Computed properties of In3GaAl2As6 (Pm)

This crystal was built from In2AlAs3 (Pm; itself made from InAs by substitution) by replacing 25% of the In by Ga in an ordered pattern.

Method
Structure relaxed by r2SCAN in the program VASP. Also run on that structure: the hybrid HSE06@PBE (GPAW). Relaxed separately: PBEsol (GPAW).

Computing times, on virtual CPUs of a shared server
Method | k-points | One run
r2SCAN (VASP) | 3×6×2 | not given
r2SCAN (GPAW) | 3×6×2 | 5.3 min on 4 CPUs
PBEsol (GPAW) | 3×6×2 | 3.1 min on 2 CPUs
r2SCAN+D3(BJ) (VASP) | 3×6×2 | not given
HSE06@PBE (GPAW) | 2×3×1 | 53 s on 2 CPUs
One run is the wall time to compute the 12-atom cell from scratch, at fixed geometry with those k-points, plus any analysis of its bands, orbitals and charges, which differs between methods.

Properties
Band gap (eV): r2SCAN gives 0.72, HSE06@PBE gives 0.99, PBEsol gives 0.25
Formation energy (eV/atom): r2SCAN gives −0.456, PBEsol gives −0.276
Volume per atom (Å³): r2SCAN gives 25.54, PBEsol gives 25.40
Harmonic-mean electron mass (m_e): r2SCAN gives 0.062
Harmonic-mean hole mass (m_e): r2SCAN gives 0.14

In r2SCAN the gap is direct; the valence edge is mainly As p; the conduction edge is mainly As s and Ga s. The tight-binding model GFN1-xTB has no result, as it failed a test of convergence.

Stability
At 0 K, the machine-learned potential PET-OMat-S finds no imaginary vibration in a supercell of 24 atoms. Its r2SCAN energy of mixing from In2AlAs3 and Ga2AlAs3 in the Pm structure is +14 meV/atom.

Structure
The crystal is monoclinic (Pm). Its primitive cell in POSCAR format:
In3GaAl2As6
1.0
7.2094 0 -0.0005
0 4.1651 0
-0.007 0 10.2073
Al As Ga In
2 6 1 3
Direct
0.8314 0.5 0.9165
0.499 0.5 0.2444
0.999 0 0.986
0.5016 0.5 0.0015
0.3362 0 0.6839
0.1816 0.5 0.3314
0.831 0.5 0.6765
0.6511 0 0.3227
0.3361 0 0.9231
0.1691 0.5 0.5895
0.9995 0 0.2438
0.6644 0 0.5808